Relaxed structures: Zn3SeTe2

In Zn3SeTe2, every Zn atom was replaced by Be, Hg or Pb. Each began in the structure of Zn3SeTe2, and the atoms and the lattice relaxed within its symmetry.

Zn3SeTe2 (Cc), relaxed in r2SCAN (VASP):
{"group": "Cc", "cell": {"a": 7.303, "b": 12.648, "c": 7.298, "beta": 109.42}, "sites": [["Se", "4a", 0.3855, 0.4195, 0.1374], ["Te", "4a", 0.3845, 0.0842, 0.1364], ["Te", "4a", 0.3853, 0.2529, 0.6363], ["Zn", "4a", 0.0045, 0.2404, 0.5178], ["Zn", "4a", 0.0272, 0.4165, 0.0188], ["Zn", "4a", 0.4995, 0.4249, 0.4999]]}

Be3SeTe2 (Cc), relaxed in r2SCAN (VASP):
{"group": "Cc", "cell": {"a": 6.736, "b": 11.665, "c": 6.731, "beta": 109.4}, "sites": [["Be", "4a", 0.0034, 0.2385, 0.5187], ["Be", "4a", 0.0303, 0.4166, 0.0197], ["Be", "4a", 0.4975, 0.4263, 0.498], ["Se", "4a", 0.385, 0.42, 0.1367], ["Te", "4a", 0.385, 0.2529, 0.6367], ["Te", "4a", 0.3853, 0.0844, 0.1367]]}

Be3SeTe2 (Cc), relaxed in PBEsol (VASP):
{"group": "Cc", "cell": {"a": 6.68, "b": 11.57, "c": 6.675, "beta": 109.39}, "sites": [["Be", "4a", 0.0024, 0.0737, 0.0024], ["Be", "4a", 0.4697, 0.0834, 0.4801], ["Be", "4a", 0.4967, 0.2617, 0.9811], ["Se", "4a", 0.1148, 0.0799, 0.3631], ["Te", "4a", 0.1149, 0.4155, 0.3633], ["Te", "4a", 0.115, 0.2471, 0.8633]]}

Hg3SeTe2 (Cc), relaxed in r2SCAN (VASP):
{"group": "Cc", "cell": {"a": 7.894, "b": 13.687, "c": 7.892, "beta": 109.38}, "sites": [["Hg", "4a", 0.4784, 0.0836, 0.4809], ["Hg", "4a", 0.4946, 0.2595, 0.983], ["Hg", "4a", 0.496, 0.4225, 0.5001], ["Se", "4a", 0.1155, 0.0797, 0.3636], ["Te", "4a", 0.1144, 0.4149, 0.3625], ["Te", "4a", 0.1147, 0.2471, 0.8633]]}

Hg3SeTe2 (Cc), relaxed in PBEsol (VASP):
{"group": "Cc", "cell": {"a": 7.825, "b": 13.568, "c": 7.823, "beta": 109.39}, "sites": [["Hg", "4a", 0.4779, 0.0837, 0.4813], ["Hg", "4a", 0.4947, 0.2589, 0.9832], ["Hg", "4a", 0.4964, 0.4228, 0.4994], ["Se", "4a", 0.1152, 0.0801, 0.3632], ["Te", "4a", 0.1145, 0.4152, 0.3627], ["Te", "4a", 0.1148, 0.2472, 0.8635]]}
